Relaxed structures: ReTe2

The crystal structure of ReTe2 was changed from trigonal prismatic (2H) to pyrite or octahedral (1T). The composition was held, and the atoms and the lattice relaxed within each structure's symmetry.

ReTe2 (P63/mmc), unstable to distortion according to a learned potential, relaxed in rVV10:
{"group": "P6_3/mmc", "cell": {"a": 3.748, "c": 13.469}, "sites": [["Re", "2c", "1/3", "2/3", 0.25], ["Te", "4f", "1/3", "2/3", 0.6257]]}

ReTe2 (Pa-3), spin-polarized, relaxed in rVV10:
{"group": "Pa-3", "cell": {"a": 6.645}, "sites": [["Re", "4a", 0, 0, 0], ["Te", "8c", 0.1324, 0.6324, 0.8676]]}

ReTe2 (P-3m1), spin-polarized, unstable to distortion according to a learned potential, relaxed in rVV10:
{"group": "P-3m1", "cell": {"a": 3.841, "c": 6.27}, "sites": [["Re", "1a", 0, 0, 0], ["Te", "2d", "1/3", "2/3", 0.2588]]}
